Relaxed structures: SrPSe3

In SrPSe3, one Se atom in 24 (site 2 of 3) was replaced by S, Te or Bi. All runs used one cell of 40 atoms, in which the atoms and the lattice relaxed.

SrPSe3 (P21/c), relaxed in HSE06:
{"group": "P2_1/c", "cell": {"a": 7.078, "b": 7.886, "c": 11.973, "beta": 124.51}, "sites": [["P", "4e", 0.1213, 0.6044, 0.0631], ["Se", "4e", 0.1037, 0.2, 0.9439], ["Se", "4e", 0.2745, 0.6961, 0.9589], ["Se", "4e", 0.3654, 0.002, 0.7631], ["Sr", "4e", 0.2153, 0.1098, 0.2506]]}

SrPSe3 (P21/c), relaxed in r2SCAN:
{"group": "P2_1/c", "cell": {"a": 7.055, "b": 7.878, "c": 11.969, "beta": 124.48}, "sites": [["P", "4e", 0.1226, 0.6053, 0.0635], ["Se", "4e", 0.1043, 0.1986, 0.9442], ["Se", "4e", 0.2771, 0.6969, 0.9589], ["Se", "4e", 0.3669, 0.0019, 0.7638], ["Sr", "4e", 0.2139, 0.11, 0.2507]]}

SrPSe3 (P21/c), relaxed in r2SCAN+D3(BJ)-ATM:
{"group": "P2_1/c", "cell": {"a": 6.991, "b": 7.811, "c": 11.889, "beta": 124.43}, "sites": [["P", "4e", 0.1227, 0.6062, 0.0636], ["Se", "4e", 0.1078, 0.197, 0.9454], ["Se", "4e", 0.2796, 0.6988, 0.959], ["Se", "4e", 0.3674, 0.0018, 0.7652], ["Sr", "4e", 0.213, 0.1088, 0.2509]]}

S substituting for Se (site 2 of 3) in SrPSe3 (P21/c), 1 in 24, relaxed in HSE06:
40
Lattice="7.07 7.8964 0.01 -7.0559 7.8835 -0.0093 -6.7877 -0.0057 9.8343" pbc="T T T"
Se -2.226 5.479 0.407
Se -2.204 13.387 0.405
Se -1.103 9.481 0.548
Se -1.105 1.572 0.559
P 0.429 3.125 0.627
P 0.451 11.015 0.622
Se -4.188 7.907 2.32
Se 2.886 7.907 2.326
Sr -3.214 10.969 2.446
Sr -3.167 3.053 2.49
Sr -7.25 7.03 2.487
Sr -0.177 7.031 2.455
Se 0.778 3.963 2.603
Se 0.831 11.858 2.59
P -3.816 7.071 4.292
P 3.247 7.065 4.3
Se -2.266 5.535 4.37
Se -2.275 13.395 4.365
S -8.323 9.315 4.544
Se -1.168 9.445 4.51
Se -5.609 6.348 5.319
Se 1.451 6.354 5.327
Se -4.471 2.366 5.461
P -9.992 8.695 5.511
P -2.959 8.719 5.537
Se -4.508 10.257 5.46
Se -7.58 3.917 7.239
Se -7.568 11.828 7.236
Sr -3.568 4.82 7.389
Sr -6.613 8.763 7.35
Sr 0.478 8.762 7.371
Sr -3.568 12.696 7.384
Se -9.644 7.861 7.489
Se -2.586 7.88 7.509
P -7.22 4.761 9.212
P -7.199 12.657 9.214
Se -5.682 6.311 9.28
Se -5.659 14.203 9.286
Se -4.562 2.405 9.435
Se -4.553 10.277 9.424

S substituting for Se (site 2 of 3) in SrPSe3 (P21/c), 1 in 24, relaxed in PBEsol:
40
Lattice="6.9451 7.7168 0.0081 -6.9306 7.7037 -0.0098 -6.6683 -0.0074 9.6562" pbc="T T T"
Se -2.227 5.426 0.402
Se -2.203 13.157 0.402
Se -1.143 1.494 0.505
Se -1.146 9.228 0.498
P 0.418 3.03 0.623
P 0.442 10.737 0.622
Se -4.097 7.722 2.213
Se 2.857 7.72 2.218
Sr -3.091 3.007 2.436
Sr -0.178 6.901 2.417
Sr -3.158 10.745 2.389
Sr -7.13 6.898 2.455
Se 0.741 3.874 2.616
Se 0.805 11.59 2.606
P -3.744 6.879 4.202
P 3.193 6.871 4.21
Se -2.159 5.371 4.327
Se -2.174 13.043 4.325
Se -1.109 9.305 4.422
S -8.136 9.155 4.468
Se -5.547 6.123 5.227
Se 1.383 6.134 5.231
Se -4.454 2.352 5.325
Se -4.493 10.062 5.319
P -9.824 8.519 5.425
P -2.912 8.548 5.445
Se -7.43 3.83 7.041
Se -7.41 11.569 7.041
Sr -6.498 8.538 7.201
Sr 0.475 8.536 7.226
Sr -3.506 4.685 7.265
Sr -3.516 12.375 7.259
Se -9.499 7.679 7.42
Se -2.557 7.705 7.435
P -7.089 4.682 9.03
P -7.065 12.397 9.038
Se -5.523 6.213 9.142
Se -4.432 9.965 9.25
Se -5.498 13.922 9.157
Se -4.44 2.28 9.258

S substituting for Se (site 2 of 3) in SrPSe3 (P21/c), 1 in 24, relaxed in r2SCAN:
40
Lattice="7.0439 7.8867 0.0054 -7.0317 7.8755 -0.0042 -6.7703 -0.0046 9.8405" pbc="T T T"
Se -2.237 5.481 0.407
Se -2.216 13.378 0.405
Se -1.104 9.459 0.548
Se -1.107 1.558 0.556
P 0.432 3.114 0.631
P 0.455 10.995 0.625
Se -4.18 7.898 2.315
Se 2.869 7.899 2.318
Sr -3.197 10.957 2.449
Sr -3.145 3.051 2.492
Sr -7.237 7.021 2.491
Sr -0.189 7.022 2.457
Se 0.773 3.954 2.613
Se 0.831 11.844 2.597
P -3.813 7.056 4.292
P 3.226 7.052 4.295
Se -2.258 5.519 4.376
Se -2.268 13.37 4.37
Se -1.15 9.443 4.512
S -8.278 9.315 4.555
Se -5.612 6.335 5.322
Se 1.425 6.342 5.325
Se -4.462 2.375 5.463
P -9.953 8.695 5.523
P -2.947 8.717 5.543
Se -4.502 10.256 5.461
Se -7.563 3.915 7.239
Se -7.554 11.814 7.235
Sr -3.573 4.816 7.392
Sr -6.585 8.754 7.356
Sr 0.481 8.754 7.371
Sr -3.573 12.683 7.387
Se -9.611 7.854 7.505
Se -2.577 7.872 7.519
P -7.208 4.764 9.216
P -7.188 12.65 9.216
Se -5.664 6.316 9.29
Se -5.644 14.198 9.293
Se -4.535 2.396 9.442
Se -4.526 10.259 9.431

S substituting for Se (site 2 of 3) in SrPSe3 (P21/c), 1 in 24, relaxed in r2SCAN+D3(BJ)-ATM:
40
Lattice="6.9769 7.8223 0.0012 -6.9671 7.8133 -0.0006 -6.7125 -0.0039 9.7838" pbc="T T T"
Se -2.234 5.451 0.404
Se -2.214 13.283 0.401
Se -1.114 1.534 0.537
Se -1.111 9.373 0.534
P 0.426 3.082 0.627
P 0.45 10.902 0.624
Se -4.139 7.834 2.289
Se 2.849 7.832 2.288
Sr -0.195 6.975 2.443
Sr -3.165 10.878 2.434
Sr -3.106 3.036 2.477
Sr -7.182 6.979 2.481
Se 0.754 3.919 2.61
Se 0.817 11.755 2.594
P -3.782 6.993 4.265
P 3.194 6.987 4.266
Se -2.224 5.464 4.362
Se -2.234 13.251 4.359
S -8.186 9.254 4.535
Se -1.127 9.382 4.486
Se -5.581 6.269 5.291
Se 1.391 6.277 5.289
Se -4.439 2.367 5.419
Se -4.482 10.184 5.417
P -9.864 8.632 5.496
P -2.924 8.653 5.511
Se -7.492 3.885 7.184
Se -7.481 11.72 7.18
Sr -3.551 4.768 7.349
Sr -6.522 8.674 7.314
Sr 0.479 8.674 7.324
Sr -3.555 12.571 7.344
Se -9.534 7.791 7.479
Se -2.563 7.809 7.487
P -7.147 4.733 9.161
Se -5.601 6.277 9.247
P -7.127 12.556 9.161
Se -5.583 14.097 9.251
Se -4.481 2.365 9.388
Se -4.473 10.164 9.379

Te substituting for Se (site 2 of 3) in SrPSe3 (P21/c), 1 in 24, relaxed in HSE06:
40
Lattice="7.0962 7.8671 0.0225 -7.1222 7.8908 -0.0201 -6.8162 0.0129 9.8965" pbc="T T T"
Se -2.213 5.505 0.402
Se -2.26 13.356 0.405
Se -1.133 1.586 0.538
P 0.435 3.104 0.611
Se -1.136 9.425 0.559
P 0.387 10.987 0.627
Sr -3.33 3.12 2.389
Sr -7.279 7.002 2.409
Se -4.221 7.904 2.357
Se 2.87 7.893 2.384
Sr -0.186 6.994 2.514
Sr -3.211 10.952 2.48
Se 0.853 3.949 2.581
Se 0.729 11.814 2.612
P -3.858 7.059 4.332
Se -2.334 5.491 4.384
P 3.254 7.06 4.359
Se -2.302 13.429 4.396
Te -8.174 9.633 4.451
Se -1.184 9.404 4.557
Se -5.652 6.343 5.358
Se 1.467 6.308 5.381
Se -4.583 2.364 5.517
Se -4.509 10.255 5.53
P -10.134 8.736 5.575
P -2.983 8.695 5.582
Se -7.621 3.951 7.299
Se -7.651 11.79 7.305
Sr -3.604 4.79 7.419
Sr 0.437 8.737 7.442
Sr -3.588 12.708 7.44
Se -9.735 7.892 7.546
Sr -6.623 8.739 7.451
Se -2.622 7.849 7.556
P -7.239 4.778 9.275
P -7.284 12.647 9.274
Se -5.728 14.183 9.342
Se -5.682 6.307 9.354
Se -4.598 2.379 9.482
Se -4.619 10.299 9.505

Te substituting for Se (site 2 of 3) in SrPSe3 (P21/c), 1 in 24, relaxed in PBEsol:
40
Lattice="6.9757 7.68 0.0255 -7.0105 7.7115 -0.0246 -6.699 0.0157 9.7007" pbc="T T T"
Se -2.217 5.45 0.402
Se -2.272 13.117 0.397
Se -1.178 1.511 0.508
Se -1.183 9.154 0.508
P 0.425 3.002 0.613
P 0.363 10.702 0.618
Se -4.136 7.718 2.24
Sr -3.302 3.073 2.33
Se 2.844 7.693 2.27
Sr -7.163 6.863 2.368
Sr -3.141 10.721 2.42
Sr -0.187 6.857 2.481
Se 0.845 3.862 2.598
Se 0.677 11.529 2.625
P -3.791 6.871 4.233
Se -2.247 5.312 4.332
P 3.207 6.867 4.268
Te -8 9.513 4.334
Se -2.204 13.08 4.351
Se -1.125 9.255 4.469
Se -5.603 6.132 5.251
Se 1.407 6.083 5.283
Se -4.567 2.353 5.361
Se -4.492 10.067 5.387
P -2.94 8.523 5.488
P -9.969 8.574 5.467
Se -7.473 3.864 7.092
Se -7.517 11.516 7.082
Sr -3.551 4.654 7.285
Sr -6.515 8.512 7.284
Sr 0.431 8.502 7.286
Sr -3.528 12.394 7.31
Se -9.597 7.731 7.461
Se -2.602 7.673 7.479
P -7.113 4.697 9.085
P -7.167 12.384 9.071
Se -5.528 6.205 9.21
Se -5.576 13.896 9.191
Se -4.481 2.245 9.291
Se -4.511 9.99 9.306

Te substituting for Se (site 2 of 3) in SrPSe3 (P21/c), 1 in 24, relaxed in r2SCAN:
40
Lattice="7.0761 7.8599 0.0167 -7.0995 7.8813 -0.0143 -6.8037 0.0118 9.9062" pbc="T T T"
Se -2.223 5.504 0.402
Se -2.269 13.35 0.407
Se -1.129 1.576 0.538
P 0.443 3.096 0.612
Se -1.135 9.404 0.555
P 0.392 10.968 0.63
Sr -3.315 3.113 2.391
Sr -7.267 6.989 2.418
Se -4.214 7.895 2.355
Se 2.853 7.882 2.375
Sr -0.199 6.987 2.514
Sr -3.187 10.938 2.483
Se 0.864 3.954 2.582
Se 0.729 11.797 2.621
P -3.854 7.043 4.334
Se -2.327 5.473 4.39
P 3.232 7.043 4.354
Se -2.294 13.402 4.403
Te -8.134 9.624 4.459
Se -1.165 9.399 4.563
Se -5.654 6.327 5.364
Se 1.44 6.291 5.381
Se -4.578 2.372 5.519
Se -4.498 10.256 5.534
P -10.104 8.731 5.59
P -2.97 8.692 5.592
Se -7.609 3.946 7.3
Se -7.636 11.783 7.309
Sr -3.607 4.787 7.427
Sr 0.441 8.727 7.445
Sr -3.592 12.695 7.449
Sr -6.599 8.732 7.458
Se -2.614 7.842 7.57
Se -9.707 7.882 7.564
P -7.23 4.78 9.279
P -7.274 12.642 9.283
Se -5.67 6.312 9.362
Se -5.712 14.178 9.357
Se -4.572 2.368 9.489
Se -4.596 10.28 9.513

Te substituting for Se (site 2 of 3) in SrPSe3 (P21/c), 1 in 24, relaxed in r2SCAN+D3(BJ)-ATM:
40
Lattice="7.0128 7.7935 0.0122 -7.0389 7.8173 -0.0118 -6.749 0.0116 9.8446" pbc="T T T"
Se -2.221 5.473 0.398
Se -2.27 13.253 0.401
Se -1.136 1.553 0.528
Se -1.143 9.313 0.538
P 0.44 3.065 0.611
P 0.385 10.87 0.624
Se -4.175 7.827 2.325
Se 2.833 7.813 2.342
Sr -3.286 3.096 2.377
Sr -7.213 6.939 2.406
Sr -0.206 6.939 2.498
Sr -3.152 10.855 2.465
Se 0.857 3.927 2.577
Se 0.712 11.698 2.616
P -3.824 6.979 4.304
P 3.201 6.977 4.322
Se -2.294 5.416 4.374
Te -8.051 9.56 4.433
Se -2.262 13.28 4.387
Se -1.141 9.333 4.536
Se 1.407 6.223 5.342
Se -5.625 6.262 5.327
Se -4.558 2.364 5.471
Se -4.477 10.185 5.487
P -2.948 8.627 5.559
P -10.02 8.666 5.559
Se -7.543 3.911 7.242
Se -7.571 11.685 7.248
Sr -3.587 4.738 7.382
Sr 0.439 8.642 7.394
Sr -6.54 8.65 7.407
Sr -3.572 12.581 7.404
Se -9.633 7.821 7.534
Se -2.604 7.779 7.537
P -7.172 4.746 9.22
P -7.218 12.544 9.221
Se -5.611 6.271 9.314
Se -5.653 14.072 9.309
Se -4.52 2.334 9.431
Se -4.546 10.181 9.451

Bi substituting for Se (site 2 of 3) in SrPSe3 (P21/c), 1 in 24, spin-polarized, relaxed in HSE06:
40
Lattice="7.0918 7.8388 0.0128 -7.2506 7.9827 -0.0399 -6.868 0.0519 9.8071" pbc="T T T"
Se -2.247 5.522 0.416
Se -2.388 13.375 0.356
Se -1.252 9.414 0.506
P 0.246 10.992 0.568
P 0.439 3.128 0.653
Se -1.154 1.622 0.762
Se 2.849 7.906 2.317
Se -4.297 7.976 2.315
Sr -3.553 3.213 2.374
Sr -7.308 7.013 2.37
Sr -0.218 7.028 2.501
Sr -3.247 11.005 2.473
Se 0.987 4.06 2.56
Se 0.523 11.806 2.574
Bi -8.195 10.026 4.197
Se -2.445 5.516 4.324
P -3.943 7.118 4.288
P 3.246 7.109 4.309
Se -2.428 13.566 4.334
Se -1.262 9.421 4.531
Se 1.461 6.309 5.312
Se -5.753 6.4 5.289
Se -4.683 2.38 5.464
P -10.257 8.925 5.468
Se -4.58 10.311 5.498
P -3.069 8.736 5.56
Se -7.851 11.841 7.138
Se -7.752 3.924 7.259
Sr -3.687 4.796 7.321
Sr -6.786 8.763 7.336
Sr -3.679 12.827 7.344
Sr 0.379 8.702 7.353
Se -2.705 7.869 7.524
Se -9.921 8.051 7.46
P -7.477 12.691 9.128
P -7.337 4.803 9.204
Se -5.786 6.339 9.233
Se -5.914 14.226 9.207
Se -4.702 2.377 9.394
Se -4.79 10.38 9.378

Bi substituting for Se (site 2 of 3) in SrPSe3 (P21/c), 1 in 24, spin-polarized, relaxed in PBEsol:
40
Lattice="6.9547 7.6601 0.0069 -7.1308 7.8193 -0.0669 -6.7299 0.0388 9.5947" pbc="T T T"
Se -2.41 13.147 0.325
Se -2.262 5.477 0.405
Se -1.299 9.157 0.432
P 0.216 10.731 0.532
P 0.449 3.056 0.647
Se -1.202 1.591 0.824
Se 2.832 7.699 2.174
Se -4.203 7.795 2.183
Sr -3.538 3.17 2.315
Sr -7.189 6.886 2.315
Sr -0.23 6.914 2.443
Sr -3.156 10.78 2.392
Se 1.024 4.034 2.549
Se 0.451 11.537 2.564
Bi -7.948 9.915 4.069
Se -2.341 5.312 4.249
P -3.863 6.923 4.172
P 3.202 6.919 4.196
Se -2.328 13.226 4.262
Se -1.21 9.274 4.435
Se 1.4 6.082 5.187
Se -5.693 6.187 5.164
Se -4.663 2.349 5.274
Se -4.579 10.124 5.334
P -2.929 0.966 5.371
P -3.037 8.563 5.454
Se -7.716 11.557 6.819
Se -7.599 3.804 7.031
Sr -3.619 4.648 7.158
Sr 0.372 8.448 7.165
Sr -6.666 8.532 7.161
Sr -3.621 12.526 7.175
Se -9.781 7.911 7.324
Se -2.686 7.693 7.436
P -7.351 12.424 8.87
P -7.204 4.714 8.983
Se -5.757 13.947 9.01
Se -5.621 6.229 9.052
Se -4.663 10.079 9.141
Se -4.572 2.22 9.166

Bi substituting for Se (site 2 of 3) in SrPSe3 (P21/c), 1 in 24, spin-polarized, relaxed in r2SCAN:
40
Lattice="7.072 7.8326 0.0049 -7.2264 7.9729 -0.037 -6.8544 0.0469 9.8117" pbc="T T T"
Se -2.257 5.523 0.415
Se -2.397 13.368 0.354
Se -1.246 9.394 0.5
P 0.453 3.125 0.649
P 0.255 10.975 0.57
Se -1.149 1.617 0.755
Se 2.835 7.891 2.303
Se -4.29 7.964 2.308
Sr -3.535 3.204 2.377
Sr -7.301 7.005 2.379
Sr -0.231 7.018 2.5
Sr -3.224 10.988 2.468
Se 1.002 4.066 2.557
Se 0.529 11.795 2.58
Bi -8.152 10.005 4.202
Se -2.434 5.494 4.328
P -3.939 7.1 4.286
P 3.227 7.089 4.3
Se -2.419 13.533 4.334
Se -1.244 9.413 4.533
Se 1.435 6.292 5.31
Se -5.755 6.38 5.291
Se -4.681 2.382 5.462
P -10.226 8.916 5.475
Se -4.572 10.314 5.496
P -3.06 8.732 5.565
Se -7.835 11.829 7.129
Se -7.74 3.916 7.254
Sr -3.687 4.791 7.323
Sr -6.753 8.754 7.34
Sr -3.68 12.812 7.348
Sr 0.377 8.69 7.351
Se -2.702 7.863 7.534
Se -9.886 8.039 7.471
P -7.464 12.682 9.127
P -7.326 4.805 9.2
Se -5.771 6.342 9.234
Se -5.896 14.221 9.213
Se -4.672 2.363 9.392
Se -4.761 10.36 9.379

Bi substituting for Se (site 2 of 3) in SrPSe3 (P21/c), 1 in 24, spin-polarized, relaxed in r2SCAN+D3(BJ)-ATM:
40
Lattice="7.0093 7.7719 -0.0006 -7.1586 7.9078 -0.0384 -6.7945 0.0406 9.7507" pbc="T T T"
Se -2.39 13.276 0.347
Se -2.253 5.495 0.41
Se -1.249 9.305 0.48
P 0.455 3.1 0.644
P 0.254 10.879 0.559
Se -1.151 1.601 0.744
Se 2.821 7.823 2.27
Se -4.247 7.896 2.277
Sr -3.503 3.184 2.357
Sr -7.245 6.952 2.364
Sr -3.18 10.906 2.447
Se 0.999 4.046 2.548
Sr -0.235 6.976 2.481
Se 0.517 11.696 2.569
Bi -8.051 9.929 4.173
Se -2.393 5.434 4.306
P -3.902 7.032 4.254
P 3.199 7.025 4.27
Se -2.38 13.408 4.318
Se -1.218 9.348 4.505
Se 1.404 6.227 5.273
Se -5.718 6.31 5.254
Se -4.654 2.371 5.413
P -10.13 8.846 5.443
Se -4.549 10.239 5.448
P -3.035 8.664 5.53
Se -7.761 11.731 7.061
Se -7.663 3.882 7.192
Sr -3.661 4.742 7.278
Sr 0.382 8.61 7.304
Sr -6.694 8.666 7.288
Sr -3.653 12.694 7.299
Se -9.809 7.97 7.44
Se -2.683 7.799 7.501
P -7.261 4.77 9.138
P -7.398 12.58 9.062
Se -5.705 6.302 9.186
Se -5.826 14.11 9.161
Se -4.61 2.328 9.332
Se -4.703 10.253 9.31
